Relaxed structures: TiMoC

Biaxial strain was applied to TiMoC in the (001) plane. Positive strain is tensile. The atoms and the rest of the lattice relaxed, so that the only stress is the imposed one.

TiMoC (I-4m2), -1% biaxial strain in the (001) plane, relaxed in PBE (VASP):
{"group": "I-4m2", "cell": {"a": 4.224, "c": 8.653}, "sites": [["C", "2a", 0, 0, 0], ["C", "2c", 0, 0.5, 0.25], ["Mo", "4f", 0, 0.5, 0.0174], ["Ti", "4e", 0, 0, 0.2427]]}

TiMoC (I-4m2), -0.5% biaxial strain in the (001) plane, relaxed in PBE (VASP):
{"group": "I-4m2", "cell": {"a": 4.245, "c": 8.616}, "sites": [["C", "2a", 0, 0, 0], ["C", "2c", 0, 0.5, 0.25], ["Mo", "4f", 0, 0.5, 0.017], ["Ti", "4e", 0, 0, 0.2432]]}

TiMoC (I-4m2), +0.5% biaxial strain in the (001) plane, relaxed in PBE (VASP):
{"group": "I-4m2", "cell": {"a": 4.288, "c": 8.537}, "sites": [["C", "2a", 0, 0, 0], ["C", "2c", 0, 0.5, 0.25], ["Mo", "4f", 0, 0.5, 0.016], ["Ti", "4e", 0, 0, 0.2445]]}

TiMoC (I-4m2), +1% biaxial strain in the (001) plane, relaxed in PBE (VASP):
{"group": "I-4m2", "cell": {"a": 4.309, "c": 8.495}, "sites": [["C", "2a", 0, 0, 0], ["C", "2c", 0, 0.5, 0.25], ["Mo", "4f", 0, 0.5, 0.0154], ["Ti", "4e", 0, 0, 0.2452]]}

TiMoC (I-4m2), +1% biaxial strain in the (001) plane, other dimensions held, relaxed in PBE (VASP):
{"group": "I-4m2", "cell": {"a": 4.309, "c": 8.578}, "sites": [["C", "2a", 0, 0, 0], ["C", "2c", 0, 0.5, 0.25], ["Mo", "4f", 0, 0.5, 0.0168], ["Ti", "4e", 0, 0, 0.2437]]}
